Relaxed structures: TaIr3Al2

One point defect at a time was put into TaIr3Al2: Ta vacancy; Ir vacancy (13-fold site). The perfect cell has 24 atoms. Its lattice was held, and the atoms relaxed.

A neutral Ta vacancy in TaIr3Al2 (P4/mmm), 24-atom cell, relaxed in r2SCAN:
{"group": "I4/mmm", "cell": {"a": 5.827, "c": 20.054}, "sites": [["Al", "4e", 0, 0, 0.1709], ["Al", "4e", 0, 0, 0.3323], ["Al", "8g", 0, 0.5, 0.1712], ["Ir", "8f", 0.25, 0.25, 0.25], ["Ir", "16m", 0.2478, 0.2478, 0.0914], ["Ta", "2b", 0, 0, 0.5], ["Ta", "4c", 0, 0.5, 0]]}

A neutral Ta vacancy in TaIr3Al2 (P4/mmm), 24-atom cell, relaxed in PBEsol:
{"group": "I4/mmm", "cell": {"a": 5.809, "c": 20.042}, "sites": [["Al", "4e", 0, 0, 0.1709], ["Al", "4e", 0, 0, 0.3326], ["Al", "8g", 0, 0.5, 0.1709], ["Ir", "8f", 0.25, 0.25, 0.25], ["Ir", "16m", 0.2472, 0.2472, 0.0907], ["Ta", "2b", 0, 0, 0.5], ["Ta", "4c", 0, 0.5, 0]]}

A neutral Ir vacancy (13-fold site) in TaIr3Al2 (P4/mmm), 24-atom cell, relaxed in r2SCAN:
{"group": "I4mm", "cell": {"a": 5.827, "c": 20.054}, "sites": [["Al", "8c", 0.2433, 0.2433, 0.4207], ["Al", "8c", 0.2483, 0.2483, 0.0778], ["Ir", "2a", 0, 0, 0.1591], ["Ir", "2a", 0, 0, 0.5006], ["Ir", "2a", 0, 0, 0.6559], ["Ir", "2a", 0, 0, 0.8464], ["Ir", "2a", 0, 0, 0.9993], ["Ir", "4b", 0, 0.5, 0.1548], ["Ir", "4b", 0, 0.5, 0.3446], ["Ir", "4b", 0, 0.5, 0.4988], ["Ta", "8c", 0.2472, 0.2472, 0.751]]}

A neutral Ir vacancy (13-fold site) in TaIr3Al2 (P4/mmm), 24-atom cell, relaxed in PBEsol:
{"group": "I4mm", "cell": {"a": 5.809, "c": 20.042}, "sites": [["Al", "8c", 0.2427, 0.2427, 0.4203], ["Al", "8c", 0.248, 0.248, 0.0779], ["Ir", "2a", 0, 0, 0.1594], ["Ir", "2a", 0, 0, 0.5009], ["Ir", "2a", 0, 0, 0.6566], ["Ir", "2a", 0, 0, 0.8459], ["Ir", "2a", 0, 0, 0.9988], ["Ir", "4b", 0, 0.5, 0.1555], ["Ir", "4b", 0, 0.5, 0.3441], ["Ir", "4b", 0, 0.5, 0.4987], ["Ta", "8c", 0.2474, 0.2474, 0.7511]]}
